Relaxed structures: LaMn2Rh3

One point defect at a time was put into LaMn2Rh3: Mn vacancy; La-on-Mn antisite. The perfect cell has 36 atoms. Its lattice was held, and the atoms relaxed.

LaMn2Rh3 (P6/mmm), spin-polarized, relaxed in r2SCAN:
{"group": "P6/mmm", "cell": {"a": 5.527, "c": 3.978}, "sites": [["La", "1a", 0, 0, 0], ["Mn", "2c", "1/3", "2/3", 0], ["Rh", "3g", 0, 0.5, 0.5]]}

LaMn2Rh3 (P6/mmm), spin-polarized, relaxed in PBEsol:
{"group": "P6/mmm", "cell": {"a": 5.401, "c": 3.956}, "sites": [["La", "1a", 0, 0, 0], ["Mn", "2c", "1/3", "2/3", 0], ["Rh", "3g", 0, 0.5, 0.5]]}

LaMn2Rh3 (P6/mmm), spin-polarized, relaxed in r2SCAN+rVV10:
{"group": "P6/mmm", "cell": {"a": 5.496, "c": 3.97}, "sites": [["La", "1a", 0, 0, 0], ["Mn", "2c", "1/3", "2/3", 0], ["Rh", "3g", 0, 0.5, 0.5]]}

A neutral Mn vacancy in LaMn2Rh3 (P6/mmm), 36-atom cell, spin-polarized, relaxed in r2SCAN:
{"group": "R32", "cell": {"a": 9.572, "c": 23.867}, "sites": [["La", "9d", 0, 0.6694, 0], ["La", "9e", 0, 0.6866, 0.5], ["Mn", "3a", 0, 0, 0], ["Mn", "6c", 0, 0, 0.1657], ["Mn", "6c", 0, 0, 0.3342], ["Mn", "9d", 0, 0.34, 0], ["Mn", "9e", 0, 0.3447, 0.5], ["Rh", "18f", 0.0014, 0.1645, 0.4187], ["Rh", "18f", 0.0023, 0.1686, 0.9176], ["Rh", "18f", 0.0029, 0.1668, 0.7499]]}

A neutral Mn vacancy in LaMn2Rh3 (P6/mmm), 36-atom cell, spin-polarized, relaxed in PBEsol:
{"group": "R32", "cell": {"a": 9.354, "c": 23.734}, "sites": [["La", "9d", 0, 0.6688, 0], ["La", "9e", 0, 0.6817, 0.5], ["Mn", "3a", 0, 0, 0], ["Mn", "6c", 0, 0, 0.1659], ["Mn", "6c", 0, 0, 0.3346], ["Mn", "9d", 0, 0.3405, 0], ["Mn", "9e", 0, 0.3431, 0.5], ["Rh", "18f", 0.0005, 0.1655, 0.4184], ["Rh", "18f", 0.0018, 0.1681, 0.9175], ["Rh", "18f", 0.0022, 0.1667, 0.75]]}

A neutral Mn vacancy in LaMn2Rh3 (P6/mmm), 36-atom cell, spin-polarized, relaxed in r2SCAN+rVV10:
{"group": "R32", "cell": {"a": 9.52, "c": 23.818}, "sites": [["La", "9d", 0, 0.6693, 0], ["La", "9e", 0, 0.6857, 0.5], ["Mn", "3a", 0, 0, 0], ["Mn", "6c", 0, 0, 0.1658], ["Mn", "6c", 0, 0, 0.3344], ["Mn", "9d", 0, 0.3401, 0], ["Mn", "9e", 0, 0.3447, 0.5], ["Rh", "18f", 0.001, 0.1643, 0.4189], ["Rh", "18f", 0.0023, 0.1665, 0.7499], ["Rh", "18f", 0.0026, 0.1687, 0.9176]]}

A neutral La-on-Mn antisite in LaMn2Rh3 (P6/mmm), 36-atom cell, spin-polarized, relaxed in r2SCAN:
{"group": "R32", "cell": {"a": 9.572, "c": 23.867}, "sites": [["La", "3b", 0, 0, 0.5], ["La", "9d", 0, 0.6662, 0], ["La", "9e", 0, 0.6539, 0.5], ["Mn", "3a", 0, 0, 0], ["Mn", "6c", 0, 0, 0.1675], ["Mn", "6c", 0, 0, 0.3315], ["Mn", "9d", 0, 0.3274, 0], ["Mn", "9e", 0, 0.3356, 0.5], ["Rh", "18f", 0.0004, 0.1713, 0.5867], ["Rh", "18f", 0.001, 0.1658, 0.9159], ["Rh", "18f", 0.0014, 0.1678, 0.75]]}

A neutral La-on-Mn antisite in LaMn2Rh3 (P6/mmm), 36-atom cell, spin-polarized, relaxed in PBEsol:
{"group": "R32", "cell": {"a": 9.354, "c": 23.734}, "sites": [["La", "3b", 0, 0, 0.5], ["La", "9d", 0, 0.6664, 0], ["La", "9e", 0, 0.654, 0.5], ["Mn", "3a", 0, 0, 0], ["Mn", "6c", 0, 0, 0.1677], ["Mn", "6c", 0, 0, 0.3317], ["Mn", "9d", 0, 0.3264, 0], ["Mn", "9e", 0, 0.3359, 0.5], ["Rh", "18f", 0.0007, 0.1722, 0.5876], ["Rh", "18f", 0.0015, 0.1658, 0.9161], ["Rh", "18f", 0.0022, 0.168, 0.7496]]}

A neutral La-on-Mn antisite in LaMn2Rh3 (P6/mmm), 36-atom cell, spin-polarized, relaxed in r2SCAN+rVV10:
{"group": "R32", "cell": {"a": 9.52, "c": 23.818}, "sites": [["La", "3b", 0, 0, 0.5], ["La", "9d", 0, 0.6663, 0], ["La", "9e", 0, 0.6547, 0.5], ["Mn", "3a", 0, 0, 0], ["Mn", "6c", 0, 0, 0.1675], ["Mn", "6c", 0, 0, 0.3315], ["Mn", "9d", 0, 0.3274, 0], ["Mn", "9e", 0, 0.336, 0.5], ["Rh", "18f", 0.0002, 0.1711, 0.5866], ["Rh", "18f", 0.0008, 0.1657, 0.916], ["Rh", "18f", 0.0017, 0.1679, 0.7499]]}
